Relaxed structures: BiSbTe3

In a sheet of BiSbTe3, one Sb atom in 6 (5-fold site) was replaced by Mg or Si. All runs used one cell of 30 atoms, in which the atoms and the in-plane lattice relaxed.

A sheet of BiSbTe3, relaxed in PBEsol (VASP):
30
Lattice="2.274 -12.6729 0 10.5845 8.4397 0 0 0 16.3972" pbc="T T F"
Te 5.218 -9.964 6.354
Te 4.46 -5.74 6.354
Te 3.702 -1.516 6.354
Te 11.249 -2.342 6.53
Te 10.491 1.882 6.53
Te 9.733 6.107 6.53
Sb 2.973 -8.187 6.59
Sb 2.215 -3.963 6.59
Sb 1.457 0.261 6.59
Te 7.569 -7.362 6.907
Sb 9.305 -4.871 6.95
Te 6.811 -3.138 6.907
Sb 8.547 -0.646 6.95
Te 6.053 1.086 6.907
Sb 7.789 3.578 6.95
Bi 11.611 -2.277 9.349
Bi 10.853 1.947 9.349
Bi 10.095 6.172 9.349
Te 2.808 -8.217 9.445
Te 2.05 -3.992 9.445
Te 1.292 0.232 9.445
Te 9.601 -4.818 9.726
Te 8.843 -0.593 9.726
Te 8.085 3.631 9.726
Bi 7.365 -7.399 9.85
Bi 6.607 -3.175 9.85
Bi 5.849 1.05 9.85
Te 5.07 -5.631 10.233
Te 4.312 -1.406 10.233
Te 3.554 2.818 10.233

A sheet of BiSbTe3, relaxed in r2SCAN+rVV10 (VASP):
30
Lattice="2.276 -12.6845 0 11.0246 8.5246 0 0 0 16.3972" pbc="T T F"
Te 5.216 -9.975 6.238
Te 4.457 -5.747 6.238
Te 3.698 -1.519 6.238
Sb 2.979 -8.194 6.438
Sb 2.22 -3.966 6.438
Sb 1.462 0.262 6.438
Te 11.535 -2.295 6.498
Te 10.776 1.934 6.498
Te 10.017 6.162 6.498
Te 7.855 -7.319 7.047
Sb 9.589 -4.826 6.987
Te 7.097 -3.091 7.047
Sb 8.831 -0.598 6.987
Te 6.338 1.137 7.047
Sb 8.072 3.631 6.987
Te 2.795 -8.227 9.279
Te 2.037 -3.999 9.279
Bi 12.021 -2.207 9.299
Te 1.278 0.229 9.279
Bi 11.262 2.021 9.299
Bi 10.504 6.249 9.299
Te 10.008 -4.751 9.747
Te 9.249 -0.523 9.747
Te 8.49 3.706 9.747
Bi 7.659 -7.354 9.997
Bi 6.9 -3.126 9.997
Bi 6.142 1.102 9.997
Te 5.377 -5.582 10.405
Te 4.619 -1.353 10.405
Te 3.86 2.875 10.405

Mg substituting for Sb (5-fold site) in a sheet of BiSbTe3, 1 in 6, relaxed in PBEsol (VASP):
30
Lattice="2.2508 -12.5437 0 10.5342 8.364 0 0 0 16.3972" pbc="T T F"
Te 5.173 -9.861 6.288
Te 4.44 -5.657 6.315
Te 3.697 -1.515 6.315
Te 11.233 -2.3 6.492
Te 10.26 1.957 6.537
Te 9.55 5.914 6.537
Sb 2.938 -8.096 6.579
Sb 2.188 -3.923 6.576
Sb 1.44 0.25 6.579
Te 7.669 -7.366 6.875
Sb 9.247 -4.849 6.936
Te 6.719 -3.11 6.876
Sb 8.485 -0.601 6.936
Te 6.13 1.21 6.875
Mg 7.849 3.566 7.291
Bi 11.576 -2.239 9.31
Te 2.8 -8.097 9.421
Te 2.033 -3.951 9.435
Te 1.311 0.203 9.421
Bi 10.693 1.978 9.372
Bi 9.964 6.044 9.372
Te 9.533 -4.743 9.717
Te 8.79 -0.601 9.717
Bi 7.381 -7.35 9.803
Bi 6.545 -3.141 9.805
Bi 5.866 1.095 9.803
Te 3.511 2.788 10.135
Te 8.12 3.615 10.117
Te 5.041 -5.611 10.183
Te 4.276 -1.349 10.183

Si substituting for Sb (5-fold site) in a sheet of BiSbTe3, 1 in 6, relaxed in PBEsol (VASP):
30
Lattice="2.2427 -12.4985 0 10.6117 8.3545 0 0 0 16.3972" pbc="T T F"
Te 5.044 -9.846 6.237
Te 4.525 -5.682 6.341
Te 3.762 -1.431 6.341
Te 11.248 -2.282 6.498
Sb 2.864 -8.034 6.556
Sb 2.332 -3.882 6.591
Sb 1.388 0.196 6.556
Te 10.315 2.056 6.575
Te 9.638 5.825 6.575
Te 7.786 -7.451 6.914
Sb 9.316 -4.855 6.931
Te 6.8 -3.08 6.869
Sb 8.542 -0.541 6.931
Te 6.205 1.361 6.914
Si 7.872 3.563 7.305
Bi 11.595 -2.22 9.316
Te 2.779 -8.086 9.408
Te 1.29 0.216 9.408
Bi 10.827 1.994 9.373
Bi 10.097 6.061 9.373
Te 2.083 -3.926 9.453
Te 9.585 -4.742 9.708
Te 8.834 -0.554 9.708
Bi 7.364 -7.318 9.832
Bi 6.603 -3.115 9.8
Bi 5.855 1.09 9.832
Te 8.113 3.606 9.903
Te 5.745 -9.72 10.165
Te 5.056 -5.563 10.195
Te 4.301 -1.358 10.195

Si substituting for Sb (5-fold site) in a sheet of BiSbTe3, 1 in 6, relaxed in r2SCAN+rVV10 (VASP):
30
Lattice="2.2493 -12.5356 0 11.0251 8.4479 0 0 0 16.3972" pbc="T T F"
Te 5.045 -9.877 6.067
Te 4.529 -5.7 6.225
Te 3.765 -1.438 6.225
Sb 2.876 -8.055 6.37
Sb 2.353 -3.891 6.44
Te 11.517 -2.247 6.442
Sb 1.396 0.196 6.37
Te 10.552 2.094 6.551
Te 9.872 5.884 6.551
Sb 9.58 -4.825 6.969
Te 7.056 -3.047 7.021
Sb 8.805 -0.502 6.969
Te 8.068 -7.434 7.073
Te 6.48 1.419 7.073
Si 8.129 3.615 7.394
Te 2.777 -8.121 9.205
Bi 11.992 -2.161 9.243
Te 1.279 0.223 9.205
Te 2.061 -3.943 9.286
Bi 11.219 2.054 9.323
Bi 10.484 6.153 9.323
Te 9.978 -4.683 9.729
Te 9.227 -0.497 9.729
Bi 7.641 -7.279 10.01
Bi 6.879 -3.079 9.952
Bi 6.133 1.124 10.01
Te 8.518 3.685 9.956
Te 5.341 -5.529 10.354
Te 4.585 -1.316 10.354
Te 3.818 2.842 10.381
